Relaxed structures: Ba2PbTiO6

In Ba2PbTiO6, every Ti atom was replaced by Sn or Hf. Each began in the structure of Ba2PbTiO6, and the atoms and the lattice relaxed within its symmetry.

Ba2PbSnO6 (P4/mmm), unstable to distortion according to a learned potential, relaxed in PBE (GPAW):
{"group": "P4/mmm", "cell": {"a": 6.021, "c": 4.258}, "sites": [["Ba", "2f", 0, 0.5, 0], ["O", "1a", 0, 0, 0], ["O", "1c", 0.5, 0.5, 0], ["O", "4k", 0.2436, 0.2436, 0.5], ["Pb", "1d", 0.5, 0.5, 0.5], ["Sn", "1b", 0, 0, 0.5]]}
